Relaxed structures: Ru3Pt4NiAl4

One point defect at a time was put into Ru3Pt4NiAl4: Al vacancy (next to 4 Pt and 3 Ru); Pt-on-Al antisite (next to 4 Pt and 3 Ru); Al vacancy (next to 3 Al, 4 Pt and 3 Ru). The perfect cell has 36 atoms. Its lattice was held, and the atoms relaxed.

A neutral Al vacancy (next to 4 Pt and 3 Ru) in Ru3Pt4NiAl4 (Cm), 36-atom cell, relaxed in r2SCAN:
35
Lattice="5.8835 3.3921 0.0013 -0.0041 6.7913 -0.0013 -1.9576 1.1302 15.028" pbc="T T T"
Ru -0.044 4.501 1.388
Ru 3.967 4.499 1.389
Ru 1.96 7.971 1.388
Ru 0.03 6.771 2.349
Ru 1.962 3.429 2.355
Ru 3.891 6.77 2.355
Pt 0.007 4.53 3.975
Pt 3.923 4.524 3.976
Pt 1.96 7.913 3.975
Al 0.003 2.264 5.029
Al 1.965 5.654 5.031
Al 3.921 9.049 5.029
Ni -0.005 4.532 6.468
Ni 3.93 4.52 6.467
Ni 1.952 7.921 6.468
Pt -0.001 2.269 7.62
Pt 1.966 5.654 7.619
Pt 3.914 9.05 7.62
Al 1.961 3.393 8.591
Al -0.001 6.789 8.57
Al 3.922 6.788 8.591
Al -0.002 2.278 10.216
Al 1.973 5.65 10.219
Al 3.905 9.046 10.216
Pt -0.004 6.791 11.113
Pt 1.96 3.391 11.175
Pt 3.922 6.791 11.175
Ru 3.97 4.497 12.313
Ru 0.002 4.583 12.315
Ru 1.911 7.89 12.315
Al 1.963 3.39 13.828
Al 3.925 6.788 13.828
Pt 0.005 4.639 14.78
Pt -1.864 7.865 14.774
Pt 1.865 7.86 14.78

A neutral Al vacancy (next to 4 Pt and 3 Ru) in Ru3Pt4NiAl4 (Cm), 36-atom cell, relaxed in PBEsol:
35
Lattice="5.876 3.3862 0.0016 -0.0055 6.7819 -0.0016 -1.9543 1.1283 14.8987" pbc="T T T"
Ru -0.064 4.484 1.35
Ru 1.955 7.981 1.35
Ru 3.979 4.482 1.352
Ru 1.958 3.442 2.335
Ru 0.042 6.754 2.33
Ru 3.868 6.752 2.335
Pt -0.005 4.519 3.915
Pt 3.924 4.513 3.917
Pt 1.955 7.913 3.915
Al 0.002 2.261 4.981
Al 1.961 5.646 4.967
Al 3.914 9.035 4.981
Ni -0.005 4.531 6.408
Ni 3.93 4.509 6.409
Ni 1.944 7.906 6.408
Pt 1.97 5.642 7.547
Pt 0.001 2.272 7.554
Pt 3.903 9.031 7.554
Al 1.961 3.388 8.512
Al 0 6.779 8.472
Al 3.917 6.776 8.512
Al 0 2.28 10.144
Al 1.975 5.638 10.143
Al 3.896 9.028 10.144
Pt -0.002 6.78 11.015
Pt 1.959 3.387 11.129
Pt 3.917 6.778 11.129
Ru 3.976 4.483 12.2
Ru 0.002 4.585 12.201
Ru 1.901 7.874 12.201
Al 1.961 3.385 13.778
Al 3.92 6.777 13.778
Pt 0.005 4.705 14.644
Pt -1.799 7.817 14.639
Pt 1.798 7.811 14.644

A neutral Pt-on-Al antisite (next to 4 Pt and 3 Ru) in Ru3Pt4NiAl4 (Cm), 36-atom cell, relaxed in r2SCAN:
36
Lattice="5.8835 3.3921 0.0013 -0.0041 6.7913 -0.0013 -1.9576 1.1302 15.028" pbc="T T T"
Ru -0.051 4.497 1.447
Ru 1.959 7.979 1.447
Ru 3.971 4.496 1.45
Ru 1.96 3.469 2.439
Ru 0.06 6.754 2.436
Ru 3.855 6.752 2.439
Pt -0.022 4.516 4.015
Pt 3.943 4.513 4.018
Pt 1.957 7.944 4.015
Al 0.001 2.265 5.041
Al 1.962 5.656 4.999
Al 3.919 9.05 5.041
Ni 3.948 4.51 6.485
Ni -0.003 4.55 6.481
Ni 1.937 7.911 6.481
Pt 0.002 2.291 7.594
Pt 1.986 5.642 7.578
Pt 3.896 9.036 7.594
Al 0.003 6.787 8.468
Al 1.964 3.395 8.555
Al 3.921 6.785 8.555
Al 0.001 2.271 10.158
Al 1.968 5.652 10.153
Al 3.913 9.047 10.158
Pt 0 6.789 10.937
Pt 1.963 3.394 11.108
Pt 3.922 6.787 11.108
Ru 0.002 4.516 12.342
Ru 3.917 4.528 12.342
Ru 1.97 7.923 12.342
Pt -0.003 6.79 13.577
Al 1.964 3.39 13.771
Al 3.925 6.788 13.771
Pt 0.004 4.503 14.899
Pt 3.903 4.535 14.9
Pt 1.982 7.929 14.899

A neutral Pt-on-Al antisite (next to 4 Pt and 3 Ru) in Ru3Pt4NiAl4 (Cm), 36-atom cell, relaxed in PBEsol:
36
Lattice="5.876 3.3862 0.0016 -0.0055 6.7819 -0.0016 -1.9543 1.1283 14.8987" pbc="T T T"
Ru -0.058 4.487 1.416
Ru 3.972 4.485 1.414
Ru 1.956 7.974 1.416
Ru 1.957 3.466 2.43
Ru 0.06 6.744 2.427
Ru 3.847 6.74 2.43
Pt -0.029 4.507 3.962
Pt 3.942 4.503 3.962
Pt 1.953 7.94 3.962
Al 1.959 5.647 4.938
Al 0 2.261 4.993
Al 3.912 9.038 4.993
Ni -0.005 4.549 6.425
Ni 3.949 4.499 6.427
Ni 1.929 7.898 6.425
Pt 0.002 2.294 7.528
Pt 1.99 5.63 7.502
Pt 3.885 9.019 7.528
Al 0.004 6.776 8.37
Al 1.962 3.391 8.475
Al 3.915 6.773 8.475
Al 0.001 2.27 10.089
Al 1.967 5.643 10.074
Al 3.905 9.032 10.089
Pt 0.004 6.776 10.839
Pt 1.961 3.393 11.039
Pt 3.912 6.773 11.039
Ru -0.003 4.509 12.233
Ru 3.921 4.515 12.232
Ru 1.964 7.916 12.233
Pt 0.002 6.777 13.453
Al 1.962 3.389 13.686
Al 3.917 6.775 13.686
Pt 0.002 4.522 14.779
Pt 3.928 4.511 14.779
Pt 1.956 7.905 14.779

A neutral Al vacancy (next to 3 Al, 4 Pt and 3 Ru) in Ru3Pt4NiAl4 (Cm), 36-atom cell, relaxed in r2SCAN:
35
Lattice="5.8835 3.3921 0.0013 -0.0041 6.7913 -0.0013 -1.9576 1.1302 15.028" pbc="T T T"
Ru 3.943 4.512 1.407
Ru -0.01 4.517 1.479
Ru 1.963 7.934 1.479
Ru 1.974 3.429 2.349
Ru 0.019 6.778 2.349
Ru 3.897 6.76 2.349
Pt 4.003 4.478 4.011
Pt -0.083 4.48 4.06
Pt 1.958 8.015 4.06
Al 1.966 5.654 4.814
Al -0.003 2.26 5.203
Al 3.92 9.056 5.203
Ni 4.009 4.474 6.523
Ni -0.097 4.472 6.564
Ni 1.958 8.031 6.564
Pt 1.962 5.656 7.288
Pt -0.008 2.256 7.839
Pt 3.921 9.063 7.839
Al 1.954 3.568 8.558
Al 0.159 6.697 8.564
Al 3.766 6.707 8.558
Al -0.001 2.26 10.455
Al 3.921 9.054 10.455
Pt 1.964 3.958 10.979
Pt 0.49 6.506 10.984
Pt 3.434 6.504 10.979
Ru -0.348 4.323 12.162
Ru 4.276 4.32 12.169
Ru 1.961 8.323 12.162
Al 1.963 3.575 13.697
Al 0.155 6.7 13.712
Al 3.765 6.696 13.697
Pt -0.065 4.474 14.783
Pt -1.908 7.89 14.785
Pt 1.972 8.003 14.783

A neutral Al vacancy (next to 3 Al, 4 Pt and 3 Ru) in Ru3Pt4NiAl4 (Cm), 36-atom cell, relaxed in PBEsol:
35
Lattice="5.876 3.3862 0.0016 -0.0055 6.7819 -0.0016 -1.9543 1.1283 14.8987" pbc="T T T"
Ru -0.019 4.505 1.442
Ru 3.949 4.499 1.36
Ru 1.96 7.932 1.442
Ru 1.974 3.442 2.354
Ru 3.877 6.738 2.354
Ru 0.034 6.759 2.355
Pt 4.018 4.459 3.949
Pt -0.105 4.461 4.004
Pt 1.955 8.028 4.004
Al 1.962 5.646 4.687
Al -0.004 2.256 5.169
Al 3.915 9.043 5.169
Ni -0.109 4.46 6.509
Ni 4.009 4.464 6.462
Ni 1.953 8.032 6.509
Pt 1.957 5.649 7.163
Pt -0.013 2.252 7.786
Pt 3.914 9.053 7.786
Al 1.947 3.586 8.468
Al 0.177 6.676 8.476
Al 3.738 6.689 8.468
Al 0 2.256 10.386
Al 3.917 9.04 10.386
Pt 1.963 3.975 10.9
Pt 0.512 6.483 10.903
Pt 3.41 6.481 10.9
Ru -0.354 4.312 12.072
Ru 4.281 4.307 12.079
Ru 1.959 8.318 12.072
Al 1.962 3.593 13.587
Al 0.177 6.677 13.6
Al 3.74 6.672 13.587
Pt -0.086 4.456 14.678
Pt -1.881 7.865 14.681
Pt 1.969 8.014 14.678
